Relaxed structures: Fe3Al

One point defect at a time was put into Fe3Al: Al vacancy; Fe vacancy (next to 4 Al and 4 Fe); Fe vacancy (next to 8 Fe). The perfect cell has 32 atoms. Its lattice was held, and the atoms relaxed.

A neutral Al vacancy in Fe3Al (Fm-3m), 32-atom cell, spin-polarized, relaxed in PBE:
{"group": "Fm-3m", "cell": {"a": 11.481}, "sites": [["Al", "4b", 0, 0, 0.5], ["Al", "24d", 0, 0.25, 0.25], ["Fe", "8c", 0.25, 0.25, 0.25], ["Fe", "24e", 0, 0, 0.2582], ["Fe", "32f", 0.1146, 0.1146, 0.1146], ["Fe", "32f", 0.1264, 0.1264, 0.3736]]}

A neutral Fe vacancy (next to 4 Al and 4 Fe) in Fe3Al (Fm-3m), 32-atom cell, spin-polarized, relaxed in PBE:
{"group": "F-43m", "cell": {"a": 11.481}, "sites": [["Al", "16e", 0.1245, 0.1245, 0.1245], ["Al", "16e", 0.1346, 0.1346, 0.6346], ["Fe", "4a", 0, 0, 0], ["Fe", "4b", 0, 0, 0.5], ["Fe", "4c", 0.25, 0.25, 0.25], ["Fe", "16e", 0.1248, 0.3752, 0.6248], ["Fe", "16e", 0.1249, 0.1249, 0.3751], ["Fe", "24f", 0, 0, 0.2538], ["Fe", "24g", 0.0046, 0.25, 0.25]]}

A neutral Fe vacancy (next to 8 Fe) in Fe3Al (Fm-3m), 32-atom cell, spin-polarized, relaxed in PBE:
{"group": "Fm-3m", "cell": {"a": 11.481}, "sites": [["Al", "8c", 0.25, 0.25, 0.25], ["Al", "24e", 0, 0, 0.243], ["Fe", "4a", 0, 0, 0], ["Fe", "24d", 0, 0.25, 0.25], ["Fe", "32f", 0.1184, 0.1184, 0.3816], ["Fe", "32f", 0.126, 0.126, 0.126]]}

A neutral Fe vacancy (next to 8 Fe) in Fe3Al (Fm-3m), 32-atom cell, spin-polarized, relaxed in r2SCAN+rVV10:
{"group": "Fm-3m", "cell": {"a": 11.541}, "sites": [["Al", "8c", 0.25, 0.25, 0.25], ["Al", "24e", 0, 0, 0.2402], ["Fe", "4a", 0, 0, 0], ["Fe", "24d", 0, 0.25, 0.25], ["Fe", "32f", 0.117, 0.117, 0.383], ["Fe", "32f", 0.1269, 0.1269, 0.1269]]}
